Relaxed structures: TaMoRh8

Biaxial strain was applied to TaMoRh8 in the (001) plane. Positive strain is tensile. Indices refer to the conventional cell of the ordered crystal (Cmmm). On the tetragonal axes of the simpler crystal in which Ta and Mo aren't told apart, (001) is of the type {110}. The atoms and the rest of the lattice relaxed, so that the only stress is the imposed one.

TaMoRh8 (Cmmm), -2% biaxial strain in the (001) plane, relaxed in r2SCAN:
{"group": "Cmmm", "cell": {"a": 3.778, "b": 18.833, "c": 3.94}, "sites": [["Mo", "2c", 0, 0.5, 0.5], ["Rh", "4i", 0, 0.2025, 0], ["Rh", "4i", 0, 0.3988, 0], ["Rh", "4j", 0, 0.1012, 0.5], ["Rh", "4j", 0, 0.2976, 0.5], ["Ta", "2a", 0, 0, 0]]}

TaMoRh8 (Cmmm), -2% biaxial strain in the (001) plane, relaxed in PBEsol:
{"group": "Cmmm", "cell": {"a": 3.757, "b": 18.736, "c": 3.918}, "sites": [["Mo", "2c", 0, 0.5, 0.5], ["Rh", "4i", 0, 0.2024, 0], ["Rh", "4i", 0, 0.3985, 0], ["Rh", "4j", 0, 0.1014, 0.5], ["Rh", "4j", 0, 0.2976, 0.5], ["Ta", "2a", 0, 0, 0]]}

TaMoRh8 (Cmmm), -2% biaxial strain in the (001) plane, relaxed in HSE06:
{"group": "Cmmm", "cell": {"a": 3.761, "b": 18.75, "c": 3.918}, "sites": [["Mo", "2c", 0, 0.5, 0.5], ["Rh", "4i", 0, 0.2026, 0], ["Rh", "4i", 0, 0.3992, 0], ["Rh", "4j", 0, 0.1009, 0.5], ["Rh", "4j", 0, 0.2975, 0.5], ["Ta", "2a", 0, 0, 0]]}

TaMoRh8 (Cmmm), -1% biaxial strain in the (001) plane, relaxed in r2SCAN:
{"group": "Cmmm", "cell": {"a": 3.816, "b": 19.025, "c": 3.897}, "sites": [["Mo", "2c", 0, 0.5, 0.5], ["Rh", "4i", 0, 0.2025, 0], ["Rh", "4i", 0, 0.399, 0], ["Rh", "4j", 0, 0.1012, 0.5], ["Rh", "4j", 0, 0.2975, 0.5], ["Ta", "2a", 0, 0, 0]]}

TaMoRh8 (Cmmm), -1% biaxial strain in the (001) plane, relaxed in PBEsol:
{"group": "Cmmm", "cell": {"a": 3.795, "b": 18.927, "c": 3.876}, "sites": [["Mo", "2c", 0, 0.5, 0.5], ["Rh", "4i", 0, 0.2024, 0], ["Rh", "4i", 0, 0.3986, 0], ["Rh", "4j", 0, 0.1014, 0.5], ["Rh", "4j", 0, 0.2976, 0.5], ["Ta", "2a", 0, 0, 0]]}

TaMoRh8 (Cmmm), -1% biaxial strain in the (001) plane, relaxed in HSE06:
{"group": "Cmmm", "cell": {"a": 3.799, "b": 18.942, "c": 3.877}, "sites": [["Mo", "2c", 0, 0.5, 0.5], ["Rh", "4i", 0, 0.2027, 0], ["Rh", "4i", 0, 0.3995, 0], ["Rh", "4j", 0, 0.1008, 0.5], ["Rh", "4j", 0, 0.2974, 0.5], ["Ta", "2a", 0, 0, 0]]}

TaMoRh8 (Cmmm), +1% biaxial strain in the (001) plane, relaxed in r2SCAN:
{"group": "Cmmm", "cell": {"a": 3.893, "b": 19.41, "c": 3.812}, "sites": [["Mo", "2c", 0, 0.5, 0.5], ["Rh", "4i", 0, 0.2025, 0], ["Rh", "4i", 0, 0.3993, 0], ["Rh", "4j", 0, 0.1012, 0.5], ["Rh", "4j", 0, 0.2975, 0.5], ["Ta", "2a", 0, 0, 0]]}

TaMoRh8 (Cmmm), +1% biaxial strain in the (001) plane, relaxed in PBEsol:
{"group": "Cmmm", "cell": {"a": 3.872, "b": 19.309, "c": 3.792}, "sites": [["Mo", "2c", 0, 0.5, 0.5], ["Rh", "4i", 0, 0.2024, 0], ["Rh", "4i", 0, 0.3988, 0], ["Rh", "4j", 0, 0.1015, 0.5], ["Rh", "4j", 0, 0.2976, 0.5], ["Ta", "2a", 0, 0, 0]]}

TaMoRh8 (Cmmm), +1% biaxial strain in the (001) plane, relaxed in HSE06:
{"group": "Cmmm", "cell": {"a": 3.876, "b": 19.324, "c": 3.798}, "sites": [["Mo", "2c", 0, 0.5, 0.5], ["Rh", "4i", 0, 0.2027, 0], ["Rh", "4i", 0, 0.4001, 0], ["Rh", "4j", 0, 0.1006, 0.5], ["Rh", "4j", 0, 0.2974, 0.5], ["Ta", "2a", 0, 0, 0]]}

TaMoRh8 (Cmmm), +2% biaxial strain in the (001) plane, relaxed in r2SCAN:
{"group": "Cmmm", "cell": {"a": 3.932, "b": 19.602, "c": 3.77}, "sites": [["Mo", "2c", 0, 0.5, 0.5], ["Rh", "4i", 0, 0.2025, 0], ["Rh", "4i", 0, 0.3995, 0], ["Rh", "4j", 0, 0.1012, 0.5], ["Rh", "4j", 0, 0.2975, 0.5], ["Ta", "2a", 0, 0, 0]]}

TaMoRh8 (Cmmm), +2% biaxial strain in the (001) plane, relaxed in PBEsol:
{"group": "Cmmm", "cell": {"a": 3.91, "b": 19.501, "c": 3.749}, "sites": [["Mo", "2c", 0, 0.5, 0.5], ["Rh", "4i", 0, 0.2024, 0], ["Rh", "4i", 0, 0.399, 0], ["Rh", "4j", 0, 0.1016, 0.5], ["Rh", "4j", 0, 0.2976, 0.5], ["Ta", "2a", 0, 0, 0]]}

TaMoRh8 (Cmmm), +2% biaxial strain in the (001) plane, relaxed in HSE06:
{"group": "Cmmm", "cell": {"a": 3.915, "b": 19.516, "c": 3.757}, "sites": [["Mo", "2c", 0, 0.5, 0.5], ["Rh", "4i", 0, 0.2028, 0], ["Rh", "4i", 0, 0.4004, 0], ["Rh", "4j", 0, 0.1006, 0.5], ["Rh", "4j", 0, 0.2975, 0.5], ["Ta", "2a", 0, 0, 0]]}

TaMoRh8 (Cmmm), +2% biaxial strain in the (001) plane, other dimensions held, relaxed in r2SCAN:
{"group": "Cmmm", "cell": {"a": 3.932, "b": 19.602, "c": 3.855}, "sites": [["Mo", "2c", 0, 0.5, 0.5], ["Rh", "4i", 0, 0.2027, 0], ["Rh", "4i", 0, 0.3998, 0], ["Rh", "4j", 0, 0.1007, 0.5], ["Rh", "4j", 0, 0.2974, 0.5], ["Ta", "2a", 0, 0, 0]]}

TaMoRh8 (Cmmm), +2% biaxial strain in the (001) plane, other dimensions held, relaxed in PBEsol:
{"group": "Cmmm", "cell": {"a": 3.91, "b": 19.501, "c": 3.834}, "sites": [["Mo", "2c", 0, 0.5, 0.5], ["Rh", "4i", 0, 0.2026, 0], ["Rh", "4i", 0, 0.3993, 0], ["Rh", "4j", 0, 0.1011, 0.5], ["Rh", "4j", 0, 0.2975, 0.5], ["Ta", "2a", 0, 0, 0]]}

TaMoRh8 (Cmmm), +2% biaxial strain in the (001) plane, other dimensions held, relaxed in HSE06:
{"group": "Cmmm", "cell": {"a": 3.915, "b": 19.516, "c": 3.837}, "sites": [["Mo", "2c", 0, 0.5, 0.5], ["Rh", "4i", 0, 0.2029, 0], ["Rh", "4i", 0, 0.4006, 0], ["Rh", "4j", 0, 0.1001, 0.5], ["Rh", "4j", 0, 0.2973, 0.5], ["Ta", "2a", 0, 0, 0]]}
